Crystal record: ScIn2AlN4 (P4/mmm)

The starting structure is that of ScN (Fm-3m), with 1/2 of the Sc replaced by In and 1/4 of the Sc replaced by Al in one ordered arrangement.

How was it computed?
r2SCAN: meta-GGA DFT (VASP), gave the structure
HSE06: hybrid DFT (VASP), at the r2SCAN geometry
PBEsol: plane-wave DFT (VASP), relaxed for itself

Computing times, on virtual CPUs of a shared Intel Xeon server
Method | k-points | One run
r2SCAN (VASP) | 8×8×8 | not given
r2SCAN (GPAW) | 8×8×8 | 8 min on 8 CPUs
PBEsol (VASP) | 8×8×8 | not given
SCAN (VASP) | 8×8×8 | not given
r2SCAN0 (VASP) | 5×5×5 | not given
HSE06 (VASP) | 8×8×8 | not given
RPA@r2SCAN (VASP) | n/a | not given
One run is the wall time to compute the 8-atom cell from scratch, at fixed geometry with those k-points, plus any analysis of its bands, orbitals and charges, which differs between methods. HSE06 (VASP) takes its exact exchange from every second k-point along each axis. The RPA's time for a cell covers about twenty starts of its program, on the primitive cell and several k-meshes, which count as one run.

A machine-learned potential finds that this structure, once disturbed, distorts and gains at least 200 meV per atom.

What does the calculation predict?
Property | r2SCAN | HSE06 | PBEsol
Band gap (eV) | 1.33 | 1.79 | 0.84
Formation energy (eV/atom) | −0.690 | n/a | −0.601
Volume per atom (Å³) | 11.47 | n/a | 11.38
Bulk modulus (GPa) | n/a | n/a | 201
Harmonic-mean electron mass (m_e) | 0.162 | n/a | 0.149
Harmonic-mean hole mass (m_e) | 0.46 | n/a | 0.44

In r2SCAN the gap is indirect; the valence edge is mainly N p; the conduction edge is mainly N s, Al s and In s. r2SCAN0 typically makes a semiconductor's gap 0.7 eV too wide. The hybrid r2SCAN0 in the program VASP disagrees on the band gap, giving 2.89 eV.

What is known of its stability?
At 0 K, the machine-learned potential SevenNet-l3i5 finds it unstable, with imaginary vibration at the zone centre (down to 272i cm⁻¹). The RPA's numerical error is about 5 meV per atom in a crystal with a clear gap and 15 in one without, or at times three times that, so it doesn't resolve smaller differences. In RPA@r2SCAN (VASP), at the r2SCAN geometry, this crystal's formation energy from the elements is −0.637 eV/atom.

Where are the atoms?
Tetragonal, P4/mmm (No. 123), with a = 4.505 Å, c = 4.523 Å
N 2e (0, 1/2, 1/2), 1c (1/2, 1/2, 0), 1a (0, 0, 0)
Al 1b (0, 0, 1/2)
Sc 1d (1/2, 1/2, 1/2)
In 2f (0, 1/2, 0)